Relaxed structures: Rb2SeBr4

In Rb2SeBr4, one Br atom in 16 was replaced by S, Te or I. All runs used one cell of 28 atoms, in which the atoms and the lattice relaxed.

Rb2SeBr4 (I4/mmm), relaxed in HSE06 (our DFT code):
{"group": "I4/mmm", "cell": {"a": 7.779, "c": 9.238}, "sites": [["Br", "8h", 0.2363, 0.2363, 0], ["Rb", "4d", 0, 0.5, 0.25], ["Se", "2a", 0, 0, 0]]}

Rb2SeBr4 (I4/mmm), relaxed in PBEsol (our DFT code):
{"group": "I4/mmm", "cell": {"a": 7.574, "c": 9.056}, "sites": [["Br", "8h", 0.2426, 0.2426, 0], ["Rb", "4d", 0, 0.5, 0.25], ["Se", "2a", 0, 0, 0]]}

Rb2SeBr4 (I4/mmm), relaxed in vdW-DF3-opt1 (Quantum ESPRESSO):
{"group": "I4/mmm", "cell": {"a": 7.517, "c": 8.854}, "sites": [["Br", "8h", 0.2463, 0.2463, 0], ["Rb", "4d", 0, 0.5, 0.25], ["Se", "2a", 0, 0, 0]]}

Rb2SeBr4 (I4/mmm), relaxed in r2SCAN+D3(BJ)-ATM (our DFT code):
{"group": "I4/mmm", "cell": {"a": 7.617, "c": 8.987}, "sites": [["Br", "8h", 0.243, 0.243, 0], ["Rb", "4d", 0, 0.5, 0.25], ["Se", "2a", 0, 0, 0]]}

S substituting for Br in Rb2SeBr4 (I4/mmm), 1 in 16, spin-polarized, relaxed in HSE06 (our DFT code):
{"group": "Imm2", "cell": {"a": 11.032, "b": 18.365, "c": 11.095}, "sites": [["Br", "2a", 0, 0, 0.2508], ["Br", "2b", 0, 0.5, 0.2393], ["Br", "2b", 0, 0.5, 0.7706], ["Br", "4c", 0.2355, 0.5, 0.0063], ["Br", "4c", 0.2362, 0, 0.9897], ["Br", "4d", 0, 0.2493, 0.7344], ["Br", "4d", 0, 0.2508, 0.2655], ["Br", "8e", 0.2357, 0.2516, 0.5008], ["Rb", "8e", 0.2398, 0.121, 0.2541], ["Rb", "8e", 0.2424, 0.3725, 0.2463], ["S", "2a", 0, 0, 0.7723], ["Se", "2a", 0, 0, 0.9607], ["Se", "2b", 0, 0.5, 0.0051], ["Se", "4d", 0, 0.2509, 0.5022]]}

S substituting for Br in Rb2SeBr4 (I4/mmm), 1 in 16, spin-polarized, relaxed in PBEsol (our DFT code):
{"group": "Imm2", "cell": {"a": 10.699, "b": 17.977, "c": 10.805}, "sites": [["Br", "2a", 0, 0, 0.2478], ["Br", "2b", 0, 0.5, 0.244], ["Br", "2b", 0, 0.5, 0.763], ["Br", "4c", 0.2428, 0.5, 0.0043], ["Br", "4c", 0.2435, 0, 0.9947], ["Br", "4d", 0, 0.2501, 0.7409], ["Br", "4d", 0, 0.2515, 0.2598], ["Br", "8e", 0.2429, 0.2518, 0.5005], ["Rb", "8e", 0.2434, 0.1223, 0.2539], ["Rb", "8e", 0.247, 0.374, 0.2469], ["S", "2a", 0, 0, 0.7685], ["Se", "2a", 0, 0, 0.9655], ["Se", "2b", 0, 0.5, 0.0042], ["Se", "4d", 0, 0.2515, 0.5011]]}

S substituting for Br in Rb2SeBr4 (I4/mmm), 1 in 16, spin-polarized, relaxed in r2SCAN (our DFT code):
{"group": "Imm2", "cell": {"a": 10.889, "b": 18.08, "c": 10.96}, "sites": [["Br", "2a", 0, 0, 0.252], ["Br", "2b", 0, 0.5, 0.2433], ["Br", "2b", 0, 0.5, 0.765], ["Br", "4c", 0.2406, 0.5, 0.0055], ["Br", "4c", 0.2418, 0, 0.9928], ["Br", "4d", 0, 0.2498, 0.7395], ["Br", "4d", 0, 0.2509, 0.2612], ["Br", "8e", 0.2407, 0.2517, 0.5005], ["Rb", "8e", 0.2427, 0.1217, 0.2538], ["Rb", "8e", 0.2447, 0.3731, 0.2468], ["S", "2a", 0, 0, 0.7687], ["Se", "2a", 0, 0, 0.9605], ["Se", "2b", 0, 0.5, 0.005], ["Se", "4d", 0, 0.2512, 0.5014]]}

S substituting for Br in Rb2SeBr4 (I4/mmm), 1 in 16, spin-polarized, relaxed in r2SCAN+D3(BJ)-ATM (our DFT code):
{"group": "Imm2", "cell": {"a": 10.777, "b": 17.847, "c": 10.852}, "sites": [["Br", "2a", 0, 0, 0.7463], ["Br", "2b", 0, 0.5, 0.2376], ["Br", "2b", 0, 0.5, 0.755], ["Br", "4c", 0.2429, 0.5, 0.9948], ["Br", "4c", 0.2441, 0, 0.0062], ["Br", "4d", 0, 0.25, 0.2582], ["Br", "4d", 0, 0.251, 0.7409], ["Br", "8e", 0.243, 0.2518, 0.4996], ["Rb", "8e", 0.2437, 0.122, 0.7465], ["Rb", "8e", 0.246, 0.3734, 0.753], ["S", "2a", 0, 0, 0.2327], ["Se", "2a", 0, 0, 0.0388], ["Se", "2b", 0, 0.5, 0.9951], ["Se", "4d", 0, 0.2513, 0.4988]]}

Te substituting for Br in Rb2SeBr4 (I4/mmm), 1 in 16, spin-polarized, relaxed in HSE06 (our DFT code):
{"group": "Imm2", "cell": {"a": 11.351, "b": 18.414, "c": 10.959}, "sites": [["Br", "2a", 0, 0, 0.2621], ["Br", "2b", 0, 0.5, 0.242], ["Br", "2b", 0, 0.5, 0.7667], ["Br", "4c", 0.2285, 0.5, 0.0038], ["Br", "4c", 0.2302, 0, 0.991], ["Br", "4d", 0, 0.2453, 0.7377], ["Br", "4d", 0, 0.2477, 0.2623], ["Br", "8e", 0.2293, 0.2494, 0.5028], ["Rb", "8e", 0.2288, 0.3712, 0.2499], ["Rb", "8e", 0.2348, 0.1203, 0.2531], ["Se", "2a", 0, 0, 0.9642], ["Se", "2b", 0, 0.5, 0.0005], ["Se", "4d", 0, 0.2478, 0.5058], ["Te", "2a", 0, 0, 0.74]]}

Te substituting for Br in Rb2SeBr4 (I4/mmm), 1 in 16, spin-polarized, relaxed in PBEsol (our DFT code):
{"group": "Imm2", "cell": {"a": 10.959, "b": 18.025, "c": 10.707}, "sites": [["Br", "2a", 0, 0, 0.7448], ["Br", "2b", 0, 0.5, 0.2405], ["Br", "2b", 0, 0.5, 0.7546], ["Br", "4c", 0.2367, 0.5, 0.9957], ["Br", "4c", 0.2385, 0, 0.0046], ["Br", "4d", 0, 0.2464, 0.256], ["Br", "4d", 0, 0.2469, 0.7417], ["Br", "8e", 0.2373, 0.2494, 0.498], ["Rb", "8e", 0.2339, 0.3715, 0.7491], ["Rb", "8e", 0.242, 0.1213, 0.747], ["Se", "2a", 0, 0, 0.0321], ["Se", "2b", 0, 0.5, 0.9989], ["Se", "4d", 0, 0.2478, 0.4962], ["Te", "2a", 0, 0, 0.2644]]}

Te substituting for Br in Rb2SeBr4 (I4/mmm), 1 in 16, spin-polarized, relaxed in r2SCAN (our DFT code):
{"group": "Imm2", "cell": {"a": 11.195, "b": 18.128, "c": 10.837}, "sites": [["Br", "2a", 0, 0, 0.2631], ["Br", "2b", 0, 0.5, 0.2456], ["Br", "2b", 0, 0.5, 0.7612], ["Br", "4c", 0.2332, 0.5, 0.0042], ["Br", "4c", 0.2362, 0, 0.9938], ["Br", "4d", 0, 0.2458, 0.7428], ["Br", "4d", 0, 0.2466, 0.2587], ["Br", "8e", 0.2343, 0.2492, 0.5022], ["Rb", "8e", 0.2316, 0.3711, 0.2509], ["Rb", "8e", 0.2401, 0.1208, 0.2526], ["Se", "2a", 0, 0, 0.963], ["Se", "2b", 0, 0.5, 0.0013], ["Se", "4d", 0, 0.2475, 0.5044], ["Te", "2a", 0, 0, 0.7354]]}

Te substituting for Br in Rb2SeBr4 (I4/mmm), 1 in 16, spin-polarized, relaxed in r2SCAN+D3(BJ)-ATM (our DFT code):
{"group": "Imm2", "cell": {"a": 11.083, "b": 17.883, "c": 10.724}, "sites": [["Br", "2a", 0, 0, 0.7344], ["Br", "2b", 0, 0.5, 0.2417], ["Br", "2b", 0, 0.5, 0.7525], ["Br", "4c", 0.2352, 0.5, 0.9959], ["Br", "4c", 0.2385, 0, 0.0054], ["Br", "4d", 0, 0.246, 0.2547], ["Br", "4d", 0, 0.2461, 0.7434], ["Br", "8e", 0.2364, 0.2491, 0.4979], ["Rb", "8e", 0.2323, 0.3711, 0.7488], ["Rb", "8e", 0.2419, 0.1209, 0.748], ["Se", "2a", 0, 0, 0.0366], ["Se", "2b", 0, 0.5, 0.9988], ["Se", "4d", 0, 0.2474, 0.4959], ["Te", "2a", 0, 0, 0.2666]]}

I substituting for Br in Rb2SeBr4 (I4/mmm), 1 in 16, relaxed in HSE06 (our DFT code):
{"group": "Imm2", "cell": {"a": 11.155, "b": 18.55, "c": 10.968}, "sites": [["Br", "2a", 0, 0, 0.2414], ["Br", "2b", 0, 0.5, 0.2378], ["Br", "2b", 0, 0.5, 0.7633], ["Br", "4c", 0.2327, 0.5, 0.9999], ["Br", "4c", 0.2334, 0, 0], ["Br", "4d", 0, 0.2471, 0.2627], ["Br", "4d", 0, 0.251, 0.737], ["Br", "8e", 0.2332, 0.2497, 0.501], ["I", "2a", 0, 0, 0.7489], ["Rb", "8e", 0.2395, 0.3723, 0.2505], ["Rb", "8e", 0.2472, 0.1238, 0.2503], ["Se", "2a", 0, 0, 0.9985], ["Se", "2b", 0, 0.5, 0.9987], ["Se", "4d", 0, 0.2493, 0.5024]]}

I substituting for Br in Rb2SeBr4 (I4/mmm), 1 in 16, relaxed in PBEsol (our DFT code):
{"group": "Imm2", "cell": {"a": 10.859, "b": 18.169, "c": 10.68}, "sites": [["Br", "2a", 0, 0, 0.2468], ["Br", "2b", 0, 0.5, 0.2433], ["Br", "2b", 0, 0.5, 0.7562], ["Br", "4c", 0.2389, 0.5, 0.0002], ["Br", "4c", 0.2397, 0, 0.0002], ["Br", "4d", 0, 0.2467, 0.257], ["Br", "4d", 0, 0.2501, 0.7436], ["Br", "8e", 0.2394, 0.2494, 0.5008], ["I", "2a", 0, 0, 0.742], ["Rb", "8e", 0.2406, 0.3724, 0.251], ["Rb", "8e", 0.2491, 0.124, 0.2503], ["Se", "2a", 0, 0, 0.9992], ["Se", "2b", 0, 0.5, 0.9987], ["Se", "4d", 0, 0.2488, 0.5018]]}

I substituting for Br in Rb2SeBr4 (I4/mmm), 1 in 16, relaxed in r2SCAN (our DFT code):
{"group": "Imm2", "cell": {"a": 11.042, "b": 18.272, "c": 10.836}, "sites": [["Br", "2a", 0, 0, 0.2464], ["Br", "2b", 0, 0.5, 0.2421], ["Br", "2b", 0, 0.5, 0.758], ["Br", "4c", 0.2367, 0.5, 0.9999], ["Br", "4c", 0.2377, 0, 0.0002], ["Br", "4d", 0, 0.2466, 0.2582], ["Br", "4d", 0, 0.2503, 0.742], ["Br", "8e", 0.2374, 0.2494, 0.5009], ["I", "2a", 0, 0, 0.7441], ["Rb", "8e", 0.2399, 0.3723, 0.2508], ["Rb", "8e", 0.2484, 0.1239, 0.2502], ["Se", "2a", 0, 0, 0.9987], ["Se", "2b", 0, 0.5, 0.9984], ["Se", "4d", 0, 0.2488, 0.5021]]}

I substituting for Br in Rb2SeBr4 (I4/mmm), 1 in 16, relaxed in vdW-DF3-opt1 (Quantum ESPRESSO):
{"group": "Imm2", "cell": {"a": 10.796, "b": 17.757, "c": 10.577}, "sites": [["Br", "2a", 0, 0, 0.2522], ["Br", "2b", 0, 0.5, 0.2474], ["Br", "2b", 0, 0.5, 0.7514], ["Br", "4c", 0.2419, 0.5, 0], ["Br", "4c", 0.2431, 0, 0.9999], ["Br", "4d", 0, 0.2459, 0.2527], ["Br", "4d", 0, 0.2495, 0.7482], ["Br", "8e", 0.2428, 0.2491, 0.5008], ["I", "2a", 0, 0, 0.738], ["Rb", "8e", 0.24, 0.3723, 0.2513], ["Rb", "8e", 0.2496, 0.124, 0.2499], ["Se", "2a", 0, 0, 0.999], ["Se", "2b", 0, 0.5, 0.9981], ["Se", "4d", 0, 0.2482, 0.5021]]}

I substituting for Br in Rb2SeBr4 (I4/mmm), 1 in 16, relaxed in r2SCAN+D3(BJ)-ATM (our DFT code):
{"group": "Imm2", "cell": {"a": 10.941, "b": 18.029, "c": 10.722}, "sites": [["Br", "2a", 0, 0, 0.2489], ["Br", "2b", 0, 0.5, 0.2443], ["Br", "2b", 0, 0.5, 0.7554], ["Br", "4c", 0.2385, 0.5, 0.9999], ["Br", "4c", 0.2397, 0, 0], ["Br", "4d", 0, 0.2463, 0.256], ["Br", "4d", 0, 0.25, 0.7444], ["Br", "8e", 0.2394, 0.2492, 0.5009], ["I", "2a", 0, 0, 0.7417], ["Rb", "8e", 0.2398, 0.3723, 0.2511], ["Rb", "8e", 0.2489, 0.1239, 0.25], ["Se", "2a", 0, 0, 0.9987], ["Se", "2b", 0, 0.5, 0.9983], ["Se", "4d", 0, 0.2486, 0.5021]]}
